Computed properties of Zr3Pt2NiGa3 (P-62m)

Zr3Pt2NiGa3 was modelled from Sc3Pt2NiGa3 (P-62m) by replacing Sc by Zr.

Method
r2SCAN: meta-GGA DFT (our DFT code), gave the structure
PBEsol: plane-wave DFT (our DFT code), relaxed for itself
PET-OMat-S: machine-learned potential, relaxed for itself

Computing times, on virtual CPUs of a shared AMD EPYC server
Method | k-points | One run
r2SCAN (our DFT code) | 6×6×10 | 61 s on 1 CPU
r2SCAN (GPAW) | 6×6×10 | not given
PBEsol (our DFT code) | 6×6×10 | 46 s on 1 CPU
r2SCAN-L (VASP) | 6×6×10 | not given
r2SCAN (our DFT code, second run) | 6×6×10 | 49 s on 1 CPU
HSE06 (our DFT code) | 6×6×10 | 60 s on 8 CPUs
HSEsol+SOC (our DFT code) | 6×6×10 | 4.9 min on 16 CPUs
PET-OMat-S | n/a | under 1 s on 1 CPU
PBEsol+DMFT (w2dynamics) | 12×6×6 | not given
One run is the wall time to compute the 9-atom cell from scratch, at fixed geometry with those k-points, plus any analysis of its bands, orbitals and charges, which differs between methods. DMFT's k-points and times are for primitive cells, which can have fewer atoms, and one run covers its bands and all the iterations of its loop.

A machine-learned potential finds that this structure, once disturbed, distorts and gains at least 9 meV per atom. The properties listed below are for a state with no moment on Ni. The density of states is a broadened average over interpolated bands, and can be 20% or more from the value at the Fermi level itself.

Properties
Property | Method and value
Formation energy (eV/atom) | r2SCAN gives −0.953, PBEsol gives −0.912, PET-OMat-S gives −0.874
Volume per atom (Å³) | r2SCAN gives 16.92, PBEsol gives 16.59, PET-OMat-S gives 17.21
Bulk modulus (GPa) | PBEsol gives 167, PET-OMat-S gives 146
Density of states at E_F (states/eV per atom) | r2SCAN gives 0.23, PBEsol gives 0.27
Shear modulus (GPa) | PBEsol gives 76, PET-OMat-S gives 67
Debye temperature from elasticity (K) | PBEsol gives 354, PET-OMat-S gives 334

It has no band gap in r2SCAN. It has none in HSE06 or HSEsol+SOC either. Dynamical mean-field theory (PBEsol+DMFT in w2dynamics; U = 8.5 eV and J = 0.93 eV on Ni d) describes the paramagnet at 600 K. Such results depend on U and J. The paramagnet is a Fermi liquid. It has a mass enhancement of 1.0 and no large unscreened d moment.

Stability
At 0 K, PBEsol finds no imaginary vibration at the zone centre, though PET-OMat-S finds it unstable, with imaginary vibration in a supercell of 36 atoms (down to 44i cm⁻¹).

Structure
The crystal is hexagonal (P-62m). Its primitive cell in POSCAR format:
Zr3Pt2NiGa3
1.0
7.0649 0 0
-3.5324 6.1184 0
0 0 3.5233
Zr Ni Ga Pt
3 1 3 2
Direct
0.3917 0 0
0.6083 0.6083 0
0 0.3917 0
0 0 0
0.7503 0 0.5
0.2497 0.2497 0.5
0 0.7503 0.5
0.3333 0.6667 0.5
0.6667 0.3333 0.5